Crystal record: FeRuZnGe (I4/mmm)

This crystal was built from Ru2ZnGe (P4/mmm; itself made from RuGa by substitution) by replacing 50% of the Ru by Fe in an ordered pattern.

The geometry is from PBE (VASP, 500 eV cutoff) under symmetry constraints. Single-point runs followed with r2SCAN (VASP). Values from the machine-learned potential PET-OMat-S follow a separate relaxation.

Computing times, on virtual CPUs of a shared server
Method | k-points | One run
PBE (VASP) | 8×8×8 | 2.9 min on 4 CPUs
r2SCAN (VASP) | 8×8×8 | 4.9 min on 8 CPUs
PET-OMat-S | n/a | under 1 s on 1 CPU
One run is the wall time to compute the 8-atom cell from scratch, at fixed geometry with those k-points, plus any analysis of its bands, orbitals and charges, which differs between methods.

A machine-learned potential finds that this structure, once disturbed, distorts and gains at least 5 meV per atom. The density of states is a broadened average over interpolated bands, and can be 20% or more from the value at the Fermi level itself. The spins were started parallel, and another order may lie lower.

Tetragonal, I4/mmm (No. 139), with a = 4.262 Å, c = 11.696 Å
Zn 4c (0, 1/2, 0)
Ge 4d (0, 1/2, 1/4)
Fe 4e (0, 0, 0.1207)
Ru 4e (0, 0, 0.3624)

Property | PBE | PET-OMat-S | r2SCAN
Formation energy (eV/atom) | −0.001 | 0.001 | n/a
Spin moment per atom (μB) | 0.37 | n/a | 0.58
Volume per atom (Å³) | 13.28 | 13.27 | n/a
Bulk modulus (GPa) | n/a | 135 | n/a
Density of states within 0.4 eV of E_F (states/eV per atom) | 0.87 | n/a | 0.64

It has no band gap in PBE, and the states at the Fermi level are mainly Fe d and Ru d.

At 0 K, PET-OMat-S finds it unstable, with imaginary vibration in a supercell of 64 atoms (down to 42i cm⁻¹).